Relaxed structures: Zn2Sn2PSb3

In Zn2Sn2PSb3, a fraction x of the Sb atoms was replaced by Bi. Every composition used one cell of 8 atoms with 3 of these sites, and the atoms and the lattice relaxed.

Zn2Sn2PSb3 (C2), relaxed in PBEsol (VASP):
{"group": "C2", "cell": {"a": 13.655, "b": 6.124, "c": 6.101, "beta": 116.25}, "sites": [["P", "2b", 0, 0.2116, 0.5], ["Sb", "2a", 0, 0.7534, 0], ["Sb", "4c", 0.2492, 0.7265, 0.7847], ["Sn", "4c", 0.1213, 0.4601, 0.3851], ["Zn", "4c", 0.1143, 0.9997, 0.8386]]}
